Relaxed structures: Ba2ZrSnO6

Hydrostatic pressure was applied to Ba2ZrSnO6. The atoms and the lattice relaxed at each pressure.

Ba2ZrSnO6 (Fm-3m), relaxed in AM05 (Quantum ESPRESSO):
{"group": "Fm-3m", "cell": {"a": 8.307}, "sites": [["Ba", "8c", 0.25, 0.25, 0.25], ["O", "24e", 0, 0, 0.2489], ["Sn", "4a", 0, 0, 0], ["Zr", "4b", 0, 0, 0.5]]}

Ba2ZrSnO6 (Fm-3m), at 1.5 GPa, relaxed in r2SCAN (our DFT code):
{"group": "Fm-3m", "cell": {"a": 8.306}, "sites": [["Ba", "8c", 0.25, 0.25, 0.25], ["O", "24e", 0, 0, 0.2485], ["Sn", "4a", 0, 0, 0], ["Zr", "4b", 0, 0, 0.5]]}

Ba2ZrSnO6 (Fm-3m), at 1.5 GPa, relaxed in AM05 (Quantum ESPRESSO):
{"group": "Fm-3m", "cell": {"a": 8.281}, "sites": [["Ba", "8c", 0.25, 0.25, 0.25], ["O", "24e", 0, 0, 0.2488], ["Sn", "4a", 0, 0, 0], ["Zr", "4b", 0, 0, 0.5]]}

Ba2ZrSnO6 (Fm-3m), at 1.5 GPa, relaxed in r2SCAN+rVV10 (our DFT code):
{"group": "Fm-3m", "cell": {"a": 8.283}, "sites": [["Ba", "8c", 0.25, 0.25, 0.25], ["O", "24e", 0, 0, 0.2485], ["Sn", "4a", 0, 0, 0], ["Zr", "4b", 0, 0, 0.5]]}

Ba2ZrSnO6 (Fm-3m), at 3 GPa, relaxed in r2SCAN (our DFT code):
{"group": "Fm-3m", "cell": {"a": 8.282}, "sites": [["Ba", "8c", 0.25, 0.25, 0.25], ["O", "24e", 0, 0, 0.2485], ["Sn", "4a", 0, 0, 0], ["Zr", "4b", 0, 0, 0.5]]}

Ba2ZrSnO6 (Fm-3m), at 3 GPa, relaxed in PBEsol (our DFT code):
{"group": "Fm-3m", "cell": {"a": 8.247}, "sites": [["Ba", "8c", 0.25, 0.25, 0.25], ["O", "24e", 0, 0, 0.2492], ["Sn", "4a", 0, 0, 0], ["Zr", "4b", 0, 0, 0.5]]}

Ba2ZrSnO6 (Fm-3m), at 3 GPa, relaxed in AM05 (Quantum ESPRESSO):
{"group": "Fm-3m", "cell": {"a": 8.256}, "sites": [["Ba", "8c", 0.25, 0.25, 0.25], ["O", "24e", 0, 0, 0.2488], ["Sn", "4a", 0, 0, 0], ["Zr", "4b", 0, 0, 0.5]]}

Ba2ZrSnO6 (Fm-3m), at 3 GPa, relaxed in r2SCAN+rVV10 (our DFT code):
{"group": "Fm-3m", "cell": {"a": 8.259}, "sites": [["Ba", "8c", 0.25, 0.25, 0.25], ["O", "24e", 0, 0, 0.2485], ["Sn", "4a", 0, 0, 0], ["Zr", "4b", 0, 0, 0.5]]}

Ba2ZrSnO6 (Fm-3m), at 4.5 GPa, relaxed in r2SCAN (our DFT code):
{"group": "Fm-3m", "cell": {"a": 8.259}, "sites": [["Ba", "8c", 0.25, 0.25, 0.25], ["O", "24e", 0, 0, 0.2485], ["Sn", "4a", 0, 0, 0], ["Zr", "4b", 0, 0, 0.5]]}

Ba2ZrSnO6 (Fm-3m), at 4.5 GPa, relaxed in PBEsol (our DFT code):
{"group": "Fm-3m", "cell": {"a": 8.223}, "sites": [["Ba", "8c", 0.25, 0.25, 0.25], ["O", "24e", 0, 0, 0.2491], ["Sn", "4a", 0, 0, 0], ["Zr", "4b", 0, 0, 0.5]]}

Ba2ZrSnO6 (Fm-3m), at 4.5 GPa, relaxed in AM05 (Quantum ESPRESSO):
{"group": "Fm-3m", "cell": {"a": 8.232}, "sites": [["Ba", "8c", 0.25, 0.25, 0.25], ["O", "24e", 0, 0, 0.2487], ["Sn", "4a", 0, 0, 0], ["Zr", "4b", 0, 0, 0.5]]}

Ba2ZrSnO6 (Fm-3m), at 4.5 GPa, relaxed in r2SCAN+rVV10 (our DFT code):
{"group": "Fm-3m", "cell": {"a": 8.237}, "sites": [["Ba", "8c", 0.25, 0.25, 0.25], ["O", "24e", 0, 0, 0.2485], ["Sn", "4a", 0, 0, 0], ["Zr", "4b", 0, 0, 0.5]]}
